Relaxed structures: W2Mo

Films of W2Mo with (001) faces were cut to different thicknesses. Each has the bulk's composition, and bare surfaces. Indices refer to the conventional cell of the ordered crystal (Fmmm). On the cubic axes of the simpler crystal in which Mo and W aren't told apart, (001) is of the type {110}. The in-plane lattice was held at the bulk's, and all atoms relaxed.

The (001) surface of W2Mo (Fmmm), 6.7 Å film, relaxed in PBE (VASP):
3
Lattice="2.7569 0 0 -0.9272 2.5963 0 0 0 17.4767" pbc="T T F"
W 0 0 6.569
Mo 0.915 1.298 8.738
W 0 0 10.907

The (001) surface of W2Mo (Fmmm), 13.5 Å film, relaxed in PBE (VASP):
6
Lattice="2.7569 0 0 -0.9272 2.5963 0 0 0 24.2038" pbc="T T F"
W 0 0 6.579
Mo 0.915 1.298 8.728
W 0 0 10.978
W 0.915 1.298 13.226
Mo 0 0 15.476
W 0.915 1.298 17.625

The (001) surface of W2Mo (Fmmm), 20.2 Å film, relaxed in PBE (VASP):
9
Lattice="2.7569 0 0 -0.9272 2.5963 0 0 0 30.9309" pbc="T T F"
W 0 0 6.576
Mo 0.915 1.298 8.726
W 0 0 10.977
W 0.915 1.298 13.226
Mo 0 0 15.465
W 0.915 1.298 17.705
W 0 0 19.954
Mo 0.915 1.298 22.205
W 0 0 24.355
